Relaxed structures: Mn

The crystal structure of Mn at 6 GPa was changed from bcc to hcp, Fmmm or fcc. The composition was held, and the atoms and the lattice relaxed at 6 GPa within each structure's symmetry.

Mn (P63/mmc), at 6 GPa, relaxed in PBEsol (VASP):
{"group": "P6_3/mmc", "cell": {"a": 2.437, "c": 3.938}, "sites": [["Mn", "2c", "1/3", "2/3", 0.25]]}

Mn (I4/mmm), at 6 GPa, relaxed in PBEsol (VASP):
{"group": "I4/mmm", "cell": {"a": 2.431, "c": 3.437}, "sites": [["Mn", "2a", 0, 0, 0]]}

Mn (Fm-3m), at 6 GPa, relaxed in PBEsol (VASP):
{"group": "Fm-3m", "cell": {"a": 3.438}, "sites": [["Mn", "4a", 0, 0, 0]]}
